Monoclinic HfTiN2 from first principles

HfTiN2 was derived from HfTiN2 (C2/m; itself made from HfN by substitution) by rearranging the Ti and Hf atoms into a pattern of space group Cm.

VASP relaxed the cell in r2SCAN, with PBE PAW potentials (N, Ti_sv, Hf_pv), a 520 eV cutoff, Gaussian smearing of 0.1 eV. A copy was also relaxed with the machine-learned potential SevenNet-0.

Computing times, on virtual CPUs of a shared Intel Xeon server
Method | k-points | One run
r2SCAN (VASP) | 10×10×4 | not given
r2SCAN (GPAW) | 10×10×4 | 21 min on 8 CPUs
TPSS (VASP) | 10×10×4 | not given
SevenNet-0 | n/a | under 1 s on 1 CPU
One run is the wall time to compute the 12-atom cell from scratch, at fixed geometry with those k-points, plus any analysis of its bands, orbitals and charges, which differs between methods.

The density of states is a broadened average over interpolated bands, and can be 20% or more from the value at the Fermi level itself.

The crystal is monoclinic (Cm). Its primitive cell in extended XYZ format, in Å:
12
Lattice="5.1539 -1.562 -0.0054 5.1566 1.5528 -0.0041 -3.7276 0 7.949" pbc="T T T"
N -0.868 0 2.062
N 1.925 -0.003 3.366
N 4.738 -0.006 4.663
N -2.754 0 6.017
N 0.081 -0.003 7.356
N 6.593 -0.006 0.739
Ti 5.616 -0.006 2.677
Ti -1.746 0 3.998
Ti 0.037 0 0.137
Hf 1.014 -0.003 5.307
Hf 2.864 -0.003 1.438
Hf 3.795 -0.006 6.677

At 0 K, SevenNet-0 finds no imaginary vibration in a supercell of 48 atoms.

Property | Method and value
Formation energy (eV/atom) | r2SCAN gives −1.971, SevenNet-0 gives −1.803
Volume per atom (Å³) | r2SCAN gives 10.63, SevenNet-0 gives 10.75
Bulk modulus (GPa) | SevenNet-0 gives 286
Density of states within 0.4 eV of E_F (states/eV per atom) | r2SCAN gives 0.38

It has no band gap in r2SCAN, and the states at the Fermi level are mainly Ti d.